Monoclinic NbSnSeS3 from first principles

NbSnSeS3 was modelled from NbSnS4 (P2/m; itself made from SnS2 by substitution) by replacing 25% of the S by Se in an ordered pattern.

Method
PBE+D3(BJ): plane-wave DFT (VASP), gave the structure

Computing times, on virtual CPUs of a shared server
Method | k-points | One run
PBE+D3(BJ) (VASP) | 6×10×6 | 4 min on 1 CPU
One run is the wall time to compute the 6-atom cell from scratch, at fixed geometry with those k-points, plus any analysis of its bands, orbitals and charges, which differs between methods.

The density of states is a broadened average over interpolated bands, and can be 20% or more from the value at the Fermi level itself. The formation energy's elemental references include the S8 molecule.

Properties
Property | PBE+D3(BJ)
Formation energy (eV/atom) | −0.700
Volume per atom (Å³) | 21.98
Density of states within 0.4 eV of E_F (states/eV per atom) | 0.36

It has no band gap in PBE+D3(BJ).

Structure
data_NbSnSeS3
_symmetry_space_group_name_H-M 'Pm'
_symmetry_Int_Tables_number 6
_cell_length_a 5.688
_cell_length_b 3.532
_cell_length_c 6.565
_cell_angle_alpha 90
_cell_angle_beta 91.31
_cell_angle_gamma 90
loop_
_atom_site_label
_atom_site_fract_x
_atom_site_fract_y
_atom_site_fract_z
Se1 0.721 0 0.6941
S1 0.2536 0.5 0.8403
S2 0.7583 0.5 0.1452
S3 0.2559 0 0.3196
Nb1 0.0282 0 0.008
Sn1 0.983 0.5 0.4928